Au3Cu2BiIn2Sn (P3m1)

Au3Cu2BiIn2Sn was modelled from Au3Ag3In2Sn (P3m1; itself made from AuIn2 by substitution) by replacing Ag by Bi, then replacing 66.7% of the Bi by Cu in an ordered pattern.

We optimised the atoms and lattice with plane-wave PBE in GPAW, keeping the symmetry. For comparison we relaxed it with the machine-learned potential PET-OMAD-S and PBE+D3(BJ) (VASP).

Computing times, on virtual CPUs of a shared server
Method | k-points | One run
PBE (GPAW) | 8×8×3 | 1.7 min on 6 CPUs
PBE+D3(BJ) (VASP) | 8×8×3 | not given
PET-OMAD-S | n/a | under 1 s on 1 CPU
One run is the wall time to compute the 9-atom cell from scratch, at fixed geometry with those k-points, plus any analysis of its bands, orbitals and charges, which differs between methods.

The density of states is a broadened average over interpolated bands, and can be 20% or more from the value at the Fermi level itself.

The crystal is trigonal (P3m1). Its primitive cell in POSCAR format:
Au3Cu2BiIn2Sn
1.0
-2.3008 -3.9851 0
4.6016 0 0
0 0 11.2725
Cu Bi In Sn Au
2 1 2 1 3
Direct
0.6667 0.3333 0.4206
0.3333 0.6667 0.0713
0 0 0.2516
0.6667 0.3333 0.94
0.3333 0.6667 0.5683
0 0 0.7525
0 0 0.0021
0.6667 0.3333 0.665
0.3333 0.6667 0.3285

Method | Formation energy (eV/atom) | Volume per atom (Å³) | Density of states within 0.4 eV of E_F (states/eV per atom)
PBE | −0.046 | 22.97 | 0.36
PET-OMAD-S | −0.012 | 21.61 | n/a
PBE+D3(BJ) | 0.018 | 21.94 | 0.34

It has no band gap in PBE.

At 0 K, PET-OMAD-S finds a vibration that is very soft or unstable.